Relaxed structures: CsH2PO4

Biaxial strain was applied to CsH2PO4 in the (001) plane. Positive strain is tensile. Indices refer to the conventional cell of the ordered crystal (P21/m). The atoms and the rest of the lattice relaxed, so that the only stress is the imposed one.

CsH2PO4 (P21/m), -1.5% biaxial strain in the (001) plane, relaxed in PBE (VASP):
{"group": "P2_1/m", "cell": {"a": 4.88, "b": 6.354, "c": 8.091, "beta": 105.68}, "sites": [["Cs", "2e", 0.2222, 0.75, 0.2718], ["H", "2b", 0.5, 0, 0], ["H", "2e", 0.1643, 0.25, 0.3436], ["O", "2e", 0.0221, 0.75, 0.6203], ["O", "2e", 0.4542, 0.25, 0.3202], ["O", "4f", 0.3061, 0.5482, 0.8783], ["P", "2e", 0.3104, 0.75, 0.7696]]}

CsH2PO4 (P21/m), -0.75% biaxial strain in the (001) plane, relaxed in PBE (VASP):
{"group": "P2_1/m", "cell": {"a": 4.917, "b": 6.403, "c": 8.042, "beta": 105.8}, "sites": [["Cs", "2e", 0.2203, 0.75, 0.2702], ["H", "2b", 0.5, 0, 0], ["H", "2e", 0.1637, 0.25, 0.3431], ["O", "2e", 0.0203, 0.75, 0.6203], ["O", "2e", 0.4581, 0.25, 0.3209], ["O", "4f", 0.3049, 0.5497, 0.8794], ["P", "2e", 0.3089, 0.75, 0.7698]]}

CsH2PO4 (P21/m), +0.75% biaxial strain in the (001) plane, relaxed in PBE (VASP):
{"group": "P2_1/m", "cell": {"a": 4.991, "b": 6.5, "c": 7.955, "beta": 106.28}, "sites": [["Cs", "2e", 0.2158, 0.75, 0.2673], ["H", "2b", 0.5, 0, 0], ["H", "2e", 0.1634, 0.25, 0.3419], ["O", "2e", 0.0153, 0.75, 0.6204], ["O", "2e", 0.4672, 0.25, 0.3216], ["O", "4f", 0.3021, 0.5527, 0.8818], ["P", "2e", 0.305, 0.75, 0.7707]]}

CsH2PO4 (P21/m), +1.5% biaxial strain in the (001) plane, relaxed in PBE (VASP):
{"group": "P2_1/m", "cell": {"a": 5.028, "b": 6.548, "c": 7.915, "beta": 106.37}, "sites": [["Cs", "2e", 0.2121, 0.75, 0.2658], ["H", "2b", 0.5, 0, 0], ["H", "2e", 0.1609, 0.25, 0.3413], ["O", "2e", 0.0155, 0.75, 0.6206], ["O", "2e", 0.4694, 0.25, 0.3218], ["O", "4f", 0.3018, 0.5542, 0.883], ["P", "2e", 0.3048, 0.75, 0.7712]]}

CsH2PO4 (P21/m), +1.5% biaxial strain in the (001) plane, other dimensions held, relaxed in PBE (VASP):
{"group": "P2_1/m", "cell": {"a": 5.029, "b": 6.548, "c": 8.006, "beta": 106.21}, "sites": [["Cs", "2e", 0.212, 0.75, 0.2681], ["H", "2b", 0.5, 0, 0], ["H", "2e", 0.1576, 0.25, 0.3386], ["O", "2e", 0.019, 0.75, 0.6236], ["O", "2e", 0.4667, 0.25, 0.3201], ["O", "4f", 0.3045, 0.554, 0.8827], ["P", "2e", 0.3078, 0.75, 0.7724]]}
